Na3H2I (Immm)

The starting structure is a calculated one from the Alexandria database (agm005862207).

The geometry is from HSE06 (our DFT code, 420 eV cutoff) under symmetry constraints. Single-point runs followed with rSCAN (GPAW). Values from r2SCAN (our DFT code) and the machine-learned potential MACE-MPA-0 follow a separate relaxation.

Computing times, on virtual CPUs of a shared AMD EPYC server
Method | k-points | One run
HSE06 (our DFT code) | 6×6×6 | 46 s on 2 CPUs
HSE06 (VASP) | 4×4×4 | not given
r2SCAN (our DFT code) | 6×6×6 | 34 s on 1 CPU
rSCAN (GPAW) | 6×6×6 | not given
TASK (VASP) | 6×6×6 | not given
HISS (our DFT code) | 4×4×4 | 43 s on 1 CPU
MACE-MPA-0 | n/a | under 1 s on 1 CPU
One run is the wall time to compute the 6-atom cell from scratch, at fixed geometry with those k-points, plus any analysis of its bands, orbitals and charges, which differs between methods. Semilocal runs correct the energies, forces and stresses of HSE06 (VASP) and HISS (our DFT code) for a coarse k-mesh, and a single run's time leaves them out.

Spin-orbit coupling is left out of the properties listed below, though the crystal holds I. The formation energy's elemental references include the I2 molecule.

data_Na3H2I
_symmetry_space_group_name_H-M 'Immm'
_symmetry_Int_Tables_number 71
_cell_length_a 4.313
_cell_length_b 4.713
_cell_length_c 12.101
_cell_angle_alpha 90
_cell_angle_beta 90
_cell_angle_gamma 90
loop_
_atom_site_label
_atom_site_fract_x
_atom_site_fract_y
_atom_site_fract_z
H1 0 0 0.1913
Na1 0 0 0
Na2 0 0.5 0.2287
I1 0 0 0.5

Property | Method and value
Band gap (eV) | HSE06 gives 4.61, r2SCAN gives 4.16, rSCAN gives 4.08
Formation energy (eV/atom) | HSE06 gives −0.622, r2SCAN gives −0.701, MACE-MPA-0 gives −0.629
Volume per atom (Å³) | HSE06 gives 20.50, r2SCAN gives 20.33, MACE-MPA-0 gives 20.55
Bulk modulus (GPa) | MACE-MPA-0 gives 14
Harmonic-mean electron mass (m_e) | r2SCAN gives 0.472
Harmonic-mean hole mass (m_e) | r2SCAN gives 1.39
Shear modulus (GPa) | MACE-MPA-0 gives 10
Debye temperature from elasticity (K) | MACE-MPA-0 gives 237

In HSE06 the gap is indirect; the valence edge is mainly H s; the conduction edge is mainly Na s. TASK in the program VASP disagrees on the harmonic-mean hole mass, giving 1.92 m_e.

At 0 K, PBEsol in our DFT code finds no imaginary vibration at the zone centre.